Relaxed structures: NbSi3C4

One point defect at a time was put into NbSi3C4: Si vacancy (site 3 of 3); Li interstitial. The perfect cell has 32 atoms. Its lattice was held, and the atoms relaxed.

A neutral Si vacancy (site 3 of 3) in NbSi3C4 (P3m1), 32-atom cell, relaxed in r2SCAN:
{"group": "P3m1", "cell": {"a": 6.295, "c": 10.592}, "sites": [["C", "1a", 0, 0, 0.4601], ["C", "1a", 0, 0, 0.9839], ["C", "1b", "1/3", "2/3", 0.745], ["C", "1c", "2/3", "1/3", 0.2806], ["C", "3d", 0.0017, 0.5008, 0.5081], ["C", "3d", 0.0039, 0.5019, 0.9816], ["C", "3d", 0.1812, 0.3623, 0.2685], ["C", "3d", 0.375, 0.1875, 0.752], ["Nb", "1a", 0, 0, 0.2141], ["Nb", "3d", 0.507, 0.014, 0.1797], ["Si", "1b", "1/3", "2/3", 0.9247], ["Si", "1c", "2/3", "1/3", 0.4559], ["Si", "3d", 0.0046, 0.5023, 0.6865], ["Si", "3d", 0.1684, 0.3368, 0.4477], ["Si", "3d", 0.3296, 0.1648, 0.9277]]}

A neutral Si vacancy (site 3 of 3) in NbSi3C4 (P3m1), 32-atom cell, relaxed in PBEsol:
{"group": "P3m1", "cell": {"a": 6.277, "c": 10.571}, "sites": [["C", "1a", 0, 0, 0.4595], ["C", "1a", 0, 0, 0.987], ["C", "1b", "1/3", "2/3", 0.7453], ["C", "1c", "2/3", "1/3", 0.2813], ["C", "3d", 0.002, 0.501, 0.5081], ["C", "3d", 0.0038, 0.5019, 0.9817], ["C", "3d", 0.1805, 0.3609, 0.2675], ["C", "3d", 0.3716, 0.1858, 0.752], ["Nb", "1a", 0, 0, 0.2111], ["Nb", "3d", 0.5075, 0.0149, 0.1792], ["Si", "1b", "1/3", "2/3", 0.925], ["Si", "1c", "2/3", "1/3", 0.4565], ["Si", "3d", 0.0049, 0.5025, 0.687], ["Si", "3d", 0.1687, 0.3373, 0.4475], ["Si", "3d", 0.3293, 0.1647, 0.9284]]}

A neutral Li interstitial in NbSi3C4 (P3m1), 32-atom cell, relaxed in r2SCAN:
{"group": "P3m1", "cell": {"a": 6.295, "c": 10.592}, "sites": [["C", "1a", 0, 0, 0.7407], ["C", "1b", "1/3", "2/3", 0.2772], ["C", "1c", "2/3", "1/3", 0.5077], ["C", "1c", "2/3", "1/3", 0.9781], ["C", "3d", 0.1658, 0.3317, 0.507], ["C", "3d", 0.1659, 0.3317, 0.9727], ["C", "3d", 0.3218, 0.1609, 0.2704], ["C", "3d", 0.5002, 0.0003, 0.7414], ["Li", "1a", 0, 0, 0.3358], ["Nb", "1c", "2/3", "1/3", 0.1924], ["Nb", "3d", 0.1765, 0.3531, 0.1745], ["Si", "1a", 0, 0, 0.9203], ["Si", "1b", "1/3", "2/3", 0.4505], ["Si", "1c", "2/3", "1/3", 0.6897], ["Si", "3d", 0.1664, 0.3329, 0.6876], ["Si", "3d", 0.3416, 0.1708, 0.4516], ["Si", "3d", 0.5014, 0.0029, 0.9242]]}

A neutral Li interstitial in NbSi3C4 (P3m1), 32-atom cell, relaxed in PBEsol:
{"group": "P3m1", "cell": {"a": 6.277, "c": 10.571}, "sites": [["C", "1a", 0, 0, 0.7407], ["C", "1b", "1/3", "2/3", 0.2762], ["C", "1c", "2/3", "1/3", 0.5089], ["C", "1c", "2/3", "1/3", 0.9789], ["C", "3d", 0.1658, 0.3316, 0.5068], ["C", "3d", 0.1659, 0.3317, 0.9732], ["C", "3d", 0.3235, 0.1617, 0.27], ["C", "3d", 0.5, 0, 0.7416], ["Li", "1a", 0, 0, 0.3357], ["Nb", "1c", "2/3", "1/3", 0.1904], ["Nb", "3d", 0.1756, 0.3513, 0.1741], ["Si", "1a", 0, 0, 0.9206], ["Si", "1b", "1/3", "2/3", 0.4505], ["Si", "1c", "2/3", "1/3", 0.6903], ["Si", "3d", 0.1664, 0.3329, 0.6876], ["Si", "3d", 0.3422, 0.1711, 0.4517], ["Si", "3d", 0.5012, 0.0025, 0.9242]]}
